Computed properties of Pb3CdTe2S2 (Pmmm)

This crystal was modelled from Pb3CdS4 (Pmmm; itself made from PbS by substitution) by replacing 50% of the S by Te in an ordered pattern.

We optimised the atoms and lattice with plane-wave r2SCAN in our DFT code, keeping the symmetry. For comparison we relaxed it with the hybrid HSE06 (our DFT code), PBEsol (our DFT code) and r2SCAN+rVV10+SOC (our DFT code).

Computing times, on virtual CPUs of a shared Intel Xeon server
Method | k-points | One run
r2SCAN (our DFT code) | 7×5×3 | 1.7 min on 1 CPU
r2SCAN (VASP) | 7×5×3 | not given
PBEsol (our DFT code) | 7×5×3 | 46 s on 1 CPU
r2SCAN+rVV10+SOC (our DFT code) | 7×5×3 | 2.3 min on 2 CPUs
MN12-SX (VASP) | 4×3×2 | not given
HSE06 (our DFT code) | 4×3×2 | 1.9 min on 1 CPU
One run is the wall time to compute the 8-atom cell from scratch, at fixed geometry with those k-points, plus any analysis of its bands, orbitals and charges, which differs between methods. Semilocal runs correct the energies, forces and stresses of HSE06 (our DFT code) for a coarse k-mesh, and a single run's time leaves them out.

A machine-learned potential finds that this structure, once disturbed, distorts and gains at least 71 meV per atom. The formation energy's elemental references include the S8 molecule. The HSE06 k-mesh is coarse, which can put its gap about 0.1 eV off.

Band gap (eV): r2SCAN gives 0.31, HSE06 gives 0.50, PBEsol gives 0.00, r2SCAN+rVV10+SOC gives 0.15
Formation energy (eV/atom): r2SCAN gives −0.456, HSE06 gives −0.383, PBEsol gives −0.319, r2SCAN+rVV10+SOC gives −0.397
Volume per atom (Å³): r2SCAN gives 29.55, HSE06 gives 29.41, PBEsol gives 28.46, r2SCAN+rVV10+SOC gives 28.82

In r2SCAN the gap is indirect; the valence edge is mainly Te p and Pb s; the conduction edge is mainly Cd s and Pb p. GAM in the program VASP disagrees on the volume per atom, giving 32.45 Å³. The hybrid MN12-SX in the program VASP disagrees on the band gap, giving 0.81 eV.

At 0 K, r2SCAN finds it unstable, with imaginary vibration at the zone centre (down to 99i cm⁻¹).

Orthorhombic, Pmmm (No. 47), with a = 4.391 Å, b = 6.107 Å, c = 8.816 Å
Te 1e (0, 1/2, 0), 1g (0, 1/2, 1/2)
S 2s (1/2, 0, 0.269)
Cd 1c (0, 0, 1/2)
Pb 1a (0, 0, 0), 2t (1/2, 1/2, 0.254)

Cd has 4 S at 2.99 and 2 Te at 3.05 Å.